Relaxed structures: Cu2Al3

In Cu2Al3, every Al atom was replaced by Co or Pt. Each began in the structure of Cu2Al3, and the atoms and the lattice relaxed within its symmetry.

Cu2Al3 (P-3m1), relaxed in PBE (VASP):
{"group": "P-3m1", "cell": {"a": 4.145, "c": 5.047}, "sites": [["Al", "1a", 0, 0, 0], ["Al", "2d", "1/3", "2/3", 0.3512], ["Cu", "2d", "1/3", "2/3", 0.8403]]}

Cu2Pt3 (P-3m1), relaxed in PBEsol (GPAW):
{"group": "P-3m1", "cell": {"a": 4.102, "c": 5.06}, "sites": [["Cu", "2d", "1/3", "2/3", 0.8423], ["Pt", "1a", 0, 0, 0], ["Pt", "2d", "1/3", "2/3", 0.351]]}

Cu2Co3 (P-3m1), held on the lattice of Cu2Al3, spin-polarized, relaxed in PBE (VASP):
{"group": "P-3m1", "cell": {"a": 4.145, "c": 5.048}, "sites": [["Co", "1a", 0, 0, 0], ["Co", "2d", "1/3", "2/3", 0.3747], ["Cu", "2d", "1/3", "2/3", 0.8648]]}
